Crystal record: Al12Co2Ni (C2/m)

This crystal was derived from Fe4Co (C2/m) by replacing Fe by Al, then replacing 33.3% of the Co by Ni in an ordered pattern.

Method
The geometry is from PBEsol (VASP, 450 eV cutoff) under symmetry constraints. Values from the machine-learned potential PET-OMat-S follow a separate relaxation.

Computing times, on virtual CPUs of a shared Intel Xeon server
Method | k-points | One run
PBEsol (VASP) | 6×5×5 | 2.8 min on 2 CPUs
r2SCAN-L (VASP) | 6×5×5 | 7.2 min on 2 CPUs
r2SCAN (VASP) | 6×5×5 | 2.8 min on 12 CPUs
PET-OMat-S | n/a | under 1 s on 1 CPU
One run is the wall time to compute the 15-atom cell from scratch, at fixed geometry with those k-points, plus any analysis of its bands, orbitals and charges, which differs between methods.

The properties listed below are for a state with no moment on Co or Ni. The density of states is a broadened average over interpolated bands, and can be 20% or more from the value at the Fermi level itself.

Structure
data_Al12Co2Ni
_symmetry_space_group_name_H-M 'C2/m'
_symmetry_Int_Tables_number 12
_cell_length_a 7.57
_cell_length_b 11.022
_cell_length_c 5.345
_cell_angle_alpha 90
_cell_angle_beta 90.57
_cell_angle_gamma 90
loop_
_atom_site_label
_atom_site_fract_x
_atom_site_fract_y
_atom_site_fract_z
Al1 0.3323 0.3311 0.1664
Al2 0 0.3307 0.5
Al3 0.1675 0.1174 0.3366
Al4 0 0.3838 0
Ni1 0 0 0
Co1 0.3344 0 0.6638

Stability
At 0 K, PET-OMat-S finds no imaginary vibration in a supercell of 30 atoms.

Properties
Property | PBEsol | PET-OMat-S
Formation energy (eV/atom) | −0.195 | −0.209
Volume per atom (Å³) | 14.86 | 15.14
Bulk modulus (GPa) | n/a | 98
Density of states within 0.4 eV of E_F (states/eV per atom) | 0.39 | n/a

It has no band gap in PBEsol. RPA@r2SCAN in the program VASP has no result, as it didn't converge within the allowed steps.